Computed properties of TiCo2CuGa2 (Amm2)

This crystal was modelled from TiCo2NiAl2 (Amm2; itself made from CoAl by substitution) by replacing Ni by Cu, then replacing Al by Ga.

How was it computed?
r2SCAN: meta-GGA DFT (VASP), gave the structure
PBEsol: plane-wave DFT (VASP), relaxed for itself
PET-OMat-S: machine-learned potential, relaxed for itself

Computing times, on virtual CPUs of a shared Intel Xeon server
Method | k-points | One run
r2SCAN (VASP) | 12×9×9 | not given
r2SCAN (GPAW) | 12×9×9 | 7.3 min on 8 CPUs
PBEsol (VASP) | 12×9×9 | not given
PET-OMat-S | n/a | under 1 s on 1 CPU
One run is the wall time to compute the 6-atom cell from scratch, at fixed geometry with those k-points, plus any analysis of its bands, orbitals and charges, which differs between methods.

The properties listed below are for a state with no moment on Co. The density of states is a broadened average over interpolated bands, and can be 20% or more from the value at the Fermi level itself.

What does the calculation predict?
Property | r2SCAN | PBEsol | PET-OMat-S
Formation energy (eV/atom) | −0.219 | −0.323 | −0.269
Volume per atom (Å³) | 12.43 | 12.29 | 12.93
Bulk modulus (GPa) | n/a | n/a | 136
Density of states within 0.4 eV of E_F (states/eV per atom) | 0.57 | 0.60 | n/a

It has no band gap in r2SCAN.

What is known of its stability?
At 0 K, PET-OMat-S finds no imaginary vibration in a supercell of 12 atoms.

Where are the atoms?
data_TiCo2CuGa2
_symmetry_space_group_name_H-M 'Amm2'
_symmetry_Int_Tables_number 38
_cell_length_a 2.989
_cell_length_b 4.058
_cell_length_c 12.3
_cell_angle_alpha 90
_cell_angle_beta 90
_cell_angle_gamma 90
loop_
_atom_site_label
_atom_site_fract_x
_atom_site_fract_y
_atom_site_fract_z
Ga1 0 0 0.005
Ga2 0 0 0.3285
Ti1 0 0 0.6744
Co1 0.5 0 0.8303
Co2 0.5 0 0.1676
Cu1 0.5 0 0.4943